Relaxed structures: CdZn2STe2

One point defect at a time was put into CdZn2STe2: Cd-on-Zn antisite; Te vacancy; Zn interstitial. The perfect cell has 30 atoms. Its lattice was held, and the atoms relaxed.

CdZn2STe2 (I-4m2), relaxed in r2SCAN:
{"group": "I-4m2", "cell": {"a": 4.252, "c": 18.121}, "sites": [["Cd", "2a", 0, 0, 0], ["S", "2d", 0, 0.5, 0.75], ["Te", "4f", 0, 0.5, 0.0998], ["Zn", "4e", 0, 0, 0.3153]]}

CdZn2STe2 (I-4m2), relaxed in PBEsol:
{"group": "I-4m2", "cell": {"a": 4.218, "c": 17.956}, "sites": [["Cd", "2a", 0, 0, 0], ["S", "2d", 0, 0.5, 0.75], ["Te", "4f", 0, 0.5, 0.0996], ["Zn", "4e", 0, 0, 0.3153]]}

A neutral Cd-on-Zn antisite in CdZn2STe2 (I-4m2), 30-atom cell, relaxed in r2SCAN:
30
Lattice="-4.2516 -8.5032 0 8.5032 -4.2516 0 -2.1258 6.3774 9.0604" pbc="T T T"
Cd 0 -4.252 -0.001
Te -4.121 -6.382 1.72
Te 4.121 -2.121 1.72
Te 0.038 -6.362 1.818
Te 4.252 -6.377 1.801
Te -0.038 -2.141 1.818
Cd 6.377 -2.126 3.336
Zn -2.085 -6.397 3.353
Zn 2.148 -6.306 3.359
Zn -2.148 -2.197 3.359
Zn 2.085 -2.106 3.353
S -2.123 -4.29 4.543
S 2.123 -4.213 4.543
S 2.126 0 4.537
S 2.134 -8.347 4.594
S -2.134 -0.156 4.594
Zn 0 -4.252 5.722
Zn 4.236 -4.272 5.734
Zn -4.236 -4.231 5.734
Zn 0.002 -0.042 5.724
Zn 4.25 0.042 5.724
Te 4.282 -2.109 7.214
Te -0.031 2.109 7.214
Te -4.252 -2.126 7.274
Te 0.02 -2.143 7.272
Te 4.231 2.143 7.272
Cd 2.171 -2.1 9.032
Cd 2.08 2.1 9.032
Cd -2.117 -2.077 9.051
Cd -2.135 6.329 9.051

A neutral Cd-on-Zn antisite in CdZn2STe2 (I-4m2), 30-atom cell, relaxed in PBEsol:
30
Lattice="-4.2176 -8.4353 0 8.4353 -4.2176 0 -2.1088 6.3265 8.9778" pbc="T T T"
Cd 0 -4.218 0.002
Te -4.087 -6.332 1.699
Te 4.087 -2.104 1.699
Te 0.037 -6.312 1.798
Te 4.218 -6.326 1.78
Te -0.037 -2.123 1.798
Zn -2.068 -6.347 3.325
Zn 2.131 -6.257 3.329
Zn -2.131 -2.179 3.329
Zn 2.068 -2.088 3.325
Cd 6.326 -2.109 3.297
S -2.106 -4.257 4.502
S 2.106 -4.178 4.502
S 2.109 0 4.499
S 2.118 -8.287 4.55
S -2.118 -0.149 4.55
Zn -4.202 -4.2 5.681
Zn 0 -4.218 5.669
Zn 4.202 -4.235 5.681
Zn 0.001 -0.039 5.672
Zn 4.217 0.039 5.672
Te -4.218 -2.109 7.209
Te 0.019 -2.125 7.21
Te 4.249 -2.093 7.156
Te -0.031 2.093 7.156
Te 4.199 2.125 7.21
Cd 2.152 -2.084 8.95
Cd 2.065 2.084 8.95
Cd -2.101 -2.06 8.967
Cd -2.117 6.278 8.967

A neutral Cd-on-Zn antisite in CdZn2STe2 (I-4m2), 30-atom cell, relaxed in HSE06:
30
Lattice="-4.27 -8.54 0 8.54 -4.27 0 -2.135 6.405 9.0886" pbc="T T T"
Cd 0 -4.27 0.001
Te -4.145 -6.409 1.717
Te 4.145 -2.131 1.717
Te 0.034 -6.393 1.808
Te 4.27 -6.405 1.794
Te -0.034 -2.147 1.808
Cd 6.405 -2.135 3.329
Zn -2.096 -6.423 3.355
Zn 2.154 -6.343 3.361
Zn -2.154 -2.197 3.361
Zn 2.096 -2.117 3.355
S 2.143 -8.4 4.604
S -2.132 -4.305 4.556
S 2.132 -4.235 4.556
S -2.143 -0.14 4.604
S 2.135 0 4.553
Zn 0 -4.27 5.749
Zn -4.255 -4.253 5.759
Zn 4.255 -4.287 5.759
Zn 0.001 -0.038 5.752
Zn 4.269 0.038 5.752
Te 0.017 -2.15 7.308
Te -4.27 -2.135 7.305
Te 4.298 -2.12 7.256
Te -0.028 2.12 7.256
Te 4.253 2.15 7.308
Cd -2.13 -2.092 9.078
Cd 2.175 -2.111 9.062
Cd 2.095 2.111 9.062
Cd -2.14 6.362 9.078

A neutral Te vacancy in CdZn2STe2 (I-4m2), 30-atom cell, relaxed in r2SCAN:
29
Lattice="-4.2516 -8.5032 0 8.5032 -4.2516 0 -2.1258 6.3774 9.0604" pbc="T T T"
Cd -0.011 -9.267 0.322
Cd 4.262 -3.487 0.322
Te 4.222 -10.555 1.674
Te -0.001 -6.686 1.7
Te 4.253 -6.068 1.7
Te 0.03 -2.2 1.674
Zn 2.126 -6.377 3.222
Zn -2.121 -6.349 3.227
Zn -2.131 -2.154 3.227
Zn 1.789 -2.14 3.569
Zn 6.715 -2.112 3.569
S -2.126 -4.252 4.45
S 2.121 -8.501 4.501
S 2.131 -4.254 4.501
S -2.127 0.032 4.491
S 2.127 -0.032 4.491
Zn -0.007 -4.259 5.743
Zn 4.252 -4.26 5.74
Zn -4.244 -4.244 5.743
Zn 4.251 0.008 5.74
Zn 0 0 5.776
Te -4.129 -2.131 7.269
Te -0.138 -2.132 7.276
Te 4.252 -2.126 7.264
Te 0.138 2.132 7.276
Te 4.129 2.131 7.269
Cd 2.126 -6.377 8.91
Cd 2.045 -1.891 8.993
Cd -2.045 1.891 8.993

A neutral Te vacancy in CdZn2STe2 (I-4m2), 30-atom cell, relaxed in PBEsol:
29
Lattice="-4.2176 -8.4353 0 8.4353 -4.2176 0 -2.1088 6.3265 8.9778" pbc="T T T"
Cd -0.01 -9.19 0.333
Cd 4.227 -3.463 0.333
Te 4.193 -10.469 1.643
Te 0.025 -2.184 1.643
Te -0.002 -6.637 1.675
Te 4.22 -6.016 1.675
Zn -2.106 -6.302 3.2
Zn 2.109 -6.326 3.194
Zn -2.111 -2.133 3.2
Zn 1.784 -2.124 3.519
Zn 6.651 -2.093 3.519
S -2.109 -4.218 4.411
S 2.104 -8.425 4.465
S 2.114 -4.228 4.465
S -2.11 0.025 4.451
S 2.11 -0.025 4.451
Zn -4.212 -4.215 5.689
Zn -0.006 -4.221 5.689
Zn 4.219 -4.232 5.689
Zn 0 0 5.717
Zn 4.216 0.014 5.689
Te -4.079 -2.12 7.219
Te -0.156 -2.114 7.223
Te 4.218 -2.109 7.201
Te 0.156 2.114 7.223
Te 4.079 2.12 7.219
Cd 2.109 -6.326 8.821
Cd 2.024 -1.875 8.906
Cd -2.024 1.875 8.906

A neutral Te vacancy in CdZn2STe2 (I-4m2), 30-atom cell, relaxed in HSE06:
29
Lattice="-4.27 -8.54 0 8.54 -4.27 0 -2.135 6.405 9.0886" pbc="T T T"
Cd -0.009 -9.3 0.297
Cd 4.279 -3.51 0.297
Te 4.245 -10.604 1.672
Te 0 -6.714 1.692
Te 4.27 -6.096 1.692
Te 0.025 -2.206 1.672
Zn -2.124 -6.375 3.23
Zn 2.135 -6.405 3.22
Zn -2.146 -2.165 3.23
Zn 1.794 -2.146 3.574
Zn 6.746 -2.124 3.574
S 2.13 -8.54 4.514
S -2.135 -4.27 4.466
S 2.14 -4.27 4.514
S -2.135 0.031 4.509
S 2.135 -0.031 4.509
Zn -4.264 -4.259 5.767
Zn -0.006 -4.281 5.767
Zn 4.27 -4.274 5.767
Zn 0 0 5.807
Zn 4.27 0.004 5.767
Te -4.155 -2.139 7.302
Te -0.127 -2.144 7.309
Te 4.27 -2.135 7.305
Te 0.127 2.144 7.309
Te 4.155 2.139 7.302
Cd 2.135 -6.405 8.943
Cd 2.057 -1.906 9.028
Cd -2.057 1.906 9.028

A neutral Zn interstitial in CdZn2STe2 (I-4m2), 30-atom cell, relaxed in r2SCAN:
31
Lattice="-4.2516 -8.5032 0 8.5032 -4.2516 0 -2.1258 6.3774 9.0604" pbc="T T T"
Cd 4.286 -8.498 0.463
Te 0.027 -2.146 1.441
Te 4.064 -1.928 1.457
Te -0.09 -6.32 1.745
Te 4.259 -6.138 1.931
Te 4.054 -10.765 2.03
Zn -1.944 -2.482 3.095
Zn 2.036 -2.024 3.106
Zn 5.948 -1.572 3.189
Zn -2.185 -6.475 3.349
Zn 2.016 -6.144 3.301
S 1.795 -4.024 4.405
S 2.364 -0.062 4.441
S 2.081 -8.205 4.496
S -2.196 -4.393 4.461
Zn 5.827 -3.592 4.49
S -1.351 -1.047 4.753
Zn -4.282 -4.144 5.616
Zn -0.201 -4.083 5.74
Zn 3.644 -3.832 5.748
Zn 0.507 -0.227 5.807
Zn 4.327 0.083 5.755
Te -4.347 -1.875 7.003
Te -0.002 2.086 6.993
Te -0.055 -6.263 7.2
Te 4.098 -1.94 7.432
Te 0.212 -2.177 7.537
Cd -2.223 -1.862 8.774
Cd -2.036 2.012 8.844
Cd 2.108 -6.214 8.94
Cd 2.043 2.154 8.935

A neutral Zn interstitial in CdZn2STe2 (I-4m2), 30-atom cell, relaxed in PBEsol:
31
Lattice="-4.2176 -8.4353 0 8.4353 -4.2176 0 -2.1088 6.3265 8.9778" pbc="T T T"
Cd 4.252 -8.446 0.505
Te 0.027 -2.118 1.418
Te 4.039 -1.917 1.43
Te -0.09 -6.271 1.723
Te 4.221 -6.074 1.902
Te -4.425 -6.5 2.024
Zn -1.933 -2.438 3.054
Zn 2.027 -2.007 3.068
Zn 5.9 -1.557 3.164
Zn -2.168 -6.429 3.315
Zn 1.998 -6.084 3.269
S -2.185 -4.357 4.401
S 1.776 -3.983 4.357
S 2.356 -0.067 4.391
S 2.072 -8.128 4.453
Zn 5.817 -3.559 4.474
S -1.386 -1.117 4.811
Zn -4.244 -4.106 5.558
Zn -0.215 -4.018 5.674
Zn 3.608 -3.803 5.704
Zn 0.507 -0.228 5.738
Zn 4.302 0.081 5.705
Te -4.301 -1.856 6.941
Te -0.011 2.066 6.914
Te -0.059 -6.196 7.118
Te 4.049 -1.918 7.379
Te 0.24 -2.156 7.482
Cd -2.186 -1.846 8.689
Cd 2.089 -6.161 8.836
Cd -2.026 1.995 8.758
Cd 2.02 2.135 8.832
